Mg4ZnGa (I422)

This crystal was derived from Mg4CuGa (I422) by replacing Cu by Zn.

The DFT code relaxed the cell in r2SCAN, with the DFT code's soft PAW datasets, plane waves to 500 eV, Gaussian smearing of 0.1 eV. A copy was also relaxed with the hybrid HSE06, PBEsol and the machine-learned potential PET-OMat-S.

Computing times, on virtual CPUs of a shared AMD EPYC server
Method | k-points | One run
r2SCAN | 10×10×10 | 80 s on 1 CPU
PBEsol | 10×10×10 | 53 s on 1 CPU
r2SCAN (second run) | 10×10×10 | 55 s on 1 CPU
HSE06 | 8×8×8 | 70 s on 8 CPUs
PET-OMat-S | n/a | under 1 s on 1 CPU
One run is the wall time to compute the 6-atom cell from scratch, at fixed geometry with those k-points, plus any analysis of its bands, orbitals and charges, which differs between methods.

HSE06 tends to make a metal's bands too wide and its moments too large, so a GGA is often nearer to measurement. The density of states is a broadened average over interpolated bands, and can be 20% or more from the value at the Fermi level itself.

data_Mg4ZnGa
_symmetry_space_group_name_H-M 'I422'
_symmetry_Int_Tables_number 97
_cell_length_a 6.667
_cell_length_b 6.667
_cell_length_c 5.362
_cell_angle_alpha 90
_cell_angle_beta 90
_cell_angle_gamma 90
loop_
_atom_site_label
_atom_site_fract_x
_atom_site_fract_y
_atom_site_fract_z
Mg1 0.3374 0.1626 0.25
Zn1 0 0 0
Ga1 0 0 0.5

Property | r2SCAN | HSE06 | PBEsol | PET-OMat-S
Formation energy (eV/atom) | −0.096 | −0.085 | −0.094 | −0.085
Volume per atom (Å³) | 19.86 | 20.34 | 19.78 | 20.23
Bulk modulus (GPa) | n/a | 47 | 48 | 48
Density of states at E_F (states/eV per atom) | 0.36 | 0.33 | 0.39 | n/a
Shear modulus (GPa) | n/a | n/a | 14 | 15
Highest phonon at Γ (cm⁻¹) | 253 | 239 | 247 | 240

It has no band gap in r2SCAN, and the states at the Fermi level are mainly Mg p, Mg s and Ga p. It has none in HSE06 either.

At 0 K, r2SCAN finds no imaginary vibration at the zone centre.